Crystal record: KTlS (P21/m)

The starting structure is a calculated one from the Alexandria database (agm005611651).

How was it computed?
We optimised the atoms and lattice with plane-wave HSE06 in our DFT code, keeping the symmetry. For comparison we relaxed it with r2SCAN (our DFT code) and r2SCAN+rVV10+SOC (our DFT code).

Computing times, on virtual CPUs of a shared AMD EPYC server
Method | k-points | One run
HSE06 (our DFT code) | 5×6×4 | 71 s on 2 CPUs
r2SCAN (our DFT code) | 5×6×4 | 46 s on 1 CPU
r2SCAN+rVV10+SOC (our DFT code) | 5×6×4 | 70 s on 2 CPUs
mBEEF (VASP) | 5×6×4 | not given
revPBE0 (our DFT code) | 3×4×3 | 68 s on 1 CPU
RPA@r2SCAN (VASP) | n/a | not given
One run is the wall time to compute the 6-atom cell from scratch, at fixed geometry with those k-points, plus any analysis of its bands, orbitals and charges, which differs between methods. Semilocal runs correct the energies, forces and stresses of revPBE0 (our DFT code) for a coarse k-mesh, and a single run's time leaves them out. The RPA's time for a cell covers about twenty starts of its program, on the primitive cell and several k-meshes, which count as one run.

The formation energy's elemental references include the S8 molecule.

Where are the atoms?
The crystal is monoclinic (P21/m). Its primitive cell in extended XYZ format, in Å:
6
Lattice="6.1688 0 -0.0273 0 4.572 0 -3.0358 0 6.9221" pbc="T T T"
S 3.151 3.429 1.82
S -0.018 1.143 5.075
K 0.077 3.429 2.875
K 3.056 1.143 4.02
Tl -1.411 3.429 6.412
Tl 4.544 1.143 0.483

K has 4 S at 3.17 to 3.26 Å; Tl has 3 S at 2.79 to 2.99 Å.

What does the calculation predict?
Property | HSE06 | r2SCAN | r2SCAN+rVV10+SOC
Band gap (eV) | 2.21 | 1.88 | 1.70
Formation energy (eV/atom) | −0.792 | −0.899 | −0.886
Volume per atom (Å³) | 32.48 | 31.76 | 30.49
Harmonic-mean electron mass (m_e) | n/a | n/a | 0.423
Harmonic-mean hole mass (m_e) | n/a | 0.97 | 0.85
Highest TO phonon at Γ (cm⁻¹) | 205 | 207 | n/a

In HSE06 the gap is indirect. revPBE0 typically makes a semiconductor's gap 0.6 eV too wide. The hybrid revPBE0 in our DFT code disagrees on the band gap, giving 2.94 eV.

What is known of its stability?
At 0 K, HSE06 finds no imaginary vibration at the zone centre. The RPA's numerical error is about 5 meV per atom in a crystal with a clear gap and 15 in one without, or at times three times that, so it doesn't resolve smaller differences. In RPA@r2SCAN (VASP), at the HSE06 geometry, this crystal's formation energy from the elements is −0.888 eV/atom.